Crystal record: Nb4AlSnC2 (P-6m2)

The starting structure is a calculated one, made by putting other elements into a structure from the Materials Project or the Crystallography Open Database and relaxing it with the learned potential PET-OMat.

Method
r2SCAN: meta-GGA DFT (our DFT code), gave the structure
PBEsol: plane-wave DFT (our DFT code), relaxed for itself

Computing times, on virtual CPUs of a shared AMD EPYC server
Method | k-points | One run
r2SCAN (our DFT code) | 13×13×3 | 48 s on 1 CPU
PBEsol (our DFT code) | 13×13×3 | 27 s on 1 CPU
rSCAN (GPAW) | 13×13×3 | not given
rMS-RPBEl (VASP) | 13×13×3 | not given
HSE06 (our DFT code) | 11×11×3 | 43 s on 6 CPUs
One run is the wall time to compute the 8-atom cell from scratch, at fixed geometry with those k-points, plus any analysis of its bands, orbitals and charges, which differs between methods.

The formation energy's elemental references include diamond-cubic C. The resistivity is only the part that phonons cause in a perfect, ordered crystal, by the Boltzmann equation with harmonic phonons and no thermal expansion. In tests, half of 74 compounds measured 1.1 to 2 times r2SCAN's value, or 1.2 to 2.1 times PBEsol's, in part from their defects. A quarter measured more, carbides often several times as much, and a few about a third less than was computed. The mean over directions is the inverse of the mean conductivity, and is near a polycrystal's value.

Structure
data_Nb4AlSnC2
_symmetry_space_group_name_H-M 'P-6m2'
_symmetry_Int_Tables_number 187
_cell_length_a 3.176
_cell_length_b 3.176
_cell_length_c 13.93
_cell_angle_alpha 90
_cell_angle_beta 90
_cell_angle_gamma 120
loop_
_atom_site_label
_atom_site_fract_x
_atom_site_fract_y
_atom_site_fract_z
C1 0.3333 0.6667 0.2449
Al1 0.6667 0.3333 0
Nb1 0.6667 0.3333 0.3309
Nb2 0 0 0.1588
Sn1 0 0 0.5

Stability
At 0 K, r2SCAN finds no imaginary vibration in a supercell of 400 atoms.

Properties
Method | Formation energy (eV/atom) | Volume per atom (Å³) | Resistivity from phonons at 300 K (mean over directions), in μΩ cm | Bulk modulus (GPa)
r2SCAN | −0.555 | 15.22 | 27.4 | n/a
PBEsol | −0.552 | 14.93 | 22.2 | 175

It has no band gap in r2SCAN, and the states at the Fermi level are mainly Nb d. It has none in HSE06 either.